Relaxed structures: SnSi5C6

In SnSi5C6, every Sn atom was replaced by Ge or Nb. Each began in the structure of SnSi5C6, and the atoms and the lattice relaxed within its symmetry.

NbSi5C6 (P3m1), relaxed in PBE:
{"group": "P3m1", "cell": {"a": 3.131, "c": 15.737}, "sites": [["C", "1a", 0, 0, 0.3842], ["C", "1a", 0, 0, 0.8653], ["C", "1b", "1/3", "2/3", 0.0254], ["C", "1b", "1/3", "2/3", 0.7054], ["C", "1c", "2/3", "1/3", 0.2248], ["C", "1c", "2/3", "1/3", 0.5451], ["Nb", "1b", "1/3", "2/3", 0.1637], ["Si", "1a", 0, 0, 0.5058], ["Si", "1a", 0, 0, 0.9879], ["Si", "1b", "1/3", "2/3", 0.8269], ["Si", "1c", "2/3", "1/3", 0.3453], ["Si", "1c", "2/3", "1/3", 0.6665]]}
